TlInN2 (Cm)

The starting structure is that of InN (P6_3mc), with 1/2 of the In replaced by Tl in one ordered arrangement.

Method
Structure relaxed by PBEsol in the program GPAW. Relaxed separately: the machine-learned potential PET-OMAD-S.

Computing times, on virtual CPUs of a shared server
Method | k-points | One run
PBEsol (GPAW) | 7×5×7 | 4.4 min on 6 CPUs
r2SCAN (VASP) | 7×5×7 | not given
PET-OMAD-S | n/a | under 1 s on 1 CPU
One run is the wall time to compute the 8-atom cell from scratch, at fixed geometry with those k-points, plus any analysis of its bands, orbitals and charges, which differs between methods.

Properties
Formation energy (eV/atom): PBEsol gives 0.398, PET-OMAD-S gives 0.404
Volume per atom (Å³): PBEsol gives 16.30, PET-OMAD-S gives 16.44
Bulk modulus (GPa): PET-OMAD-S gives 115
Highest TO phonon at Γ (cm⁻¹): PET-OMAD-S gives 543

It has no band gap in PBEsol. Local-orbital LDA in the program CP2K disagrees on the formation energy, giving 0.232 eV/atom.

Stability
At 0 K, local-orbital LDA in the program CP2K finds no imaginary vibration at the zone centre. In PBEsol it is unstable against its elements.

Structure
Monoclinic, Cm (No. 8), with a = 13.197 Å, b = 3.594 Å, c = 6.229 Å, β = 118.0°
N 2a (0.5659, 0, 0.909), 2a (0.3116, 0, 0.985), 2a (0.0548, 0, 0.379), 2a (0.8095, 0, 0.468)
In 2a (0.7515, 0, 0.084), 2a (0.4981, 0, 0.164)
Tl 2a (0.2475, 0, 0.582), 2a (0.0010, 0, 0.670)

Tl has 4 N at 2.22 to 2.25 Å; In has 4 N at 2.15 to 2.17 Å.